Relaxed structures: Co4SiGe

One point defect at a time was put into Co4SiGe: Co-on-Si antisite; Ge-on-Co antisite (next to 8 Co, 2 Ge and 3 Si). The perfect cell has 24 atoms. Its lattice was held, and the atoms relaxed.

Co4SiGe (Pmc21), spin-polarized, relaxed in r2SCAN (VASP):
{"group": "Pmc2_1", "cell": {"a": 3.757, "b": 7.062, "c": 4.93}, "sites": [["Co", "2a", 0, 0.0278, 0.466], ["Co", "2a", 0, 0.3065, 0.8227], ["Co", "2b", 0.5, 0.181, 0.1686], ["Co", "2b", 0.5, 0.4705, 0.5404], ["Ge", "2a", 0, 0.3543, 0.2971], ["Si", "2b", 0.5, 0.1437, 0.7052]]}

A neutral Co-on-Si antisite in Co4SiGe (Pmc21), 24-atom cell, spin-polarized, relaxed in r2SCAN (VASP):
24
Lattice="-3.7574 0 -4.9302 3.7574 0 -4.9302 0 -7.0621 0" pbc="T T T"
Co 0.029 -0.16 -9.674
Co 0.009 -4.889 -8.981
Ge -0.014 -2.489 -8.906
Co -0.001 -6.889 -7.214
Co -0.026 -2.168 -6.542
Ge -0.01 -4.565 -6.409
Si -1.879 -0.996 -5.959
Co 1.879 -1.047 -5.851
Co 1.879 -5.773 -5.8
Co -1.879 -5.776 -5.726
Co 1.879 -3.385 -5.136
Co -1.879 -3.309 -5.13
Co -0.029 -0.16 -4.744
Co -0.009 -4.889 -4.051
Ge 0.014 -2.489 -3.976
Si 1.879 -6.06 -3.518
Si -1.879 -6.038 -3.426
Co -1.879 -1.287 -3.253
Co 1.879 -1.279 -3.309
Co 1.879 -3.757 -2.673
Co -1.879 -3.716 -2.673
Co 0.001 -6.889 -2.284
Co 0.026 -2.168 -1.612
Ge 0.01 -4.565 -1.479

A neutral Co-on-Si antisite in Co4SiGe (Pmc21), 24-atom cell, spin-polarized, relaxed in PBEsol (VASP):
24
Lattice="-3.716 0 -4.8823 3.716 0 -4.8823 0 -7.0567 0" pbc="T T T"
Co 0.027 -0.174 -9.569
Co 0.003 -4.883 -8.9
Ge -0.028 -2.497 -8.822
Co 0.039 -6.892 -7.118
Co -0.021 -2.175 -6.474
Ge -0.006 -4.55 -6.356
Si -1.858 -1.008 -5.858
Co 1.858 -1.003 -5.825
Co -1.858 -5.79 -5.707
Co 1.858 -5.768 -5.721
Co -1.858 -3.294 -5.087
Co 1.858 -3.342 -5.116
Co -0.027 -0.174 -4.687
Co -0.003 -4.883 -4.017
Ge 0.028 -2.497 -3.939
Si 1.858 -6.051 -3.441
Si -1.858 -6.043 -3.408
Co 1.858 -1.251 -3.26
Co -1.858 -1.295 -3.248
Co 1.858 -3.759 -2.658
Co -1.858 -3.737 -2.666
Co -0.039 -6.892 -2.235
Co 0.021 -2.175 -1.591
Ge 0.006 -4.55 -1.474

A neutral Ge-on-Co antisite (next to 8 Co, 2 Ge and 3 Si) in Co4SiGe (Pmc21), 24-atom cell, spin-polarized, relaxed in r2SCAN (VASP):
24
Lattice="-3.7574 0 -4.9302 3.7574 0 -4.9302 0 -7.0621 0" pbc="T T T"
Co -0.032 -0.23 -9.694
Co -0.025 -4.914 -8.987
Ge -0.037 -2.516 -8.889
Co 0.109 -6.813 -7.196
Co -0.036 -2.138 -6.541
Ge -0.079 -4.448 -6.445
Si 1.879 -1.25 -5.905
Si -1.879 -0.976 -5.912
Co -1.879 -5.745 -5.811
Ge 1.879 -5.851 -5.596
Co 1.879 -3.466 -5.222
Co -1.879 -3.28 -5.132
Co 0.032 -0.23 -4.764
Co 0.025 -4.914 -4.057
Ge 0.037 -2.516 -3.959
Si -1.879 -6.109 -3.631
Co -1.879 -1.311 -3.303
Co 1.879 -1.222 -3.275
Si 1.879 -6.009 -3.156
Co -1.879 -3.733 -2.726
Co 1.879 -3.675 -2.734
Co -0.109 -6.813 -2.266
Co 0.036 -2.138 -1.611
Ge 0.079 -4.448 -1.514

A neutral Ge-on-Co antisite (next to 8 Co, 2 Ge and 3 Si) in Co4SiGe (Pmc21), 24-atom cell, spin-polarized, relaxed in PBEsol (VASP):
24
Lattice="-3.716 0 -4.8823 3.716 0 -4.8823 0 -7.0567 0" pbc="T T T"
Co -0.042 -0.232 -9.577
Co -0.032 -4.9 -8.912
Ge -0.029 -2.517 -8.811
Co 0.119 -6.776 -7.106
Co -0.041 -2.141 -6.488
Ge -0.073 -4.441 -6.394
Si -1.858 -0.965 -5.851
Si 1.858 -1.254 -5.825
Co -1.858 -5.758 -5.731
Ge 1.858 -5.857 -5.572
Co 1.858 -3.466 -5.181
Co -1.858 -3.262 -5.104
Co 0.042 -0.232 -4.694
Co 0.032 -4.9 -4.029
Ge 0.029 -2.517 -3.929
Si -1.858 -6.078 -3.55
Co -1.858 -1.278 -3.255
Co 1.858 -1.236 -3.253
Si 1.858 -6.046 -3.127
Co -1.858 -3.761 -2.714
Co 1.858 -3.7 -2.729
Co -0.119 -6.776 -2.224
Co 0.041 -2.141 -1.606
Ge 0.073 -4.441 -1.512
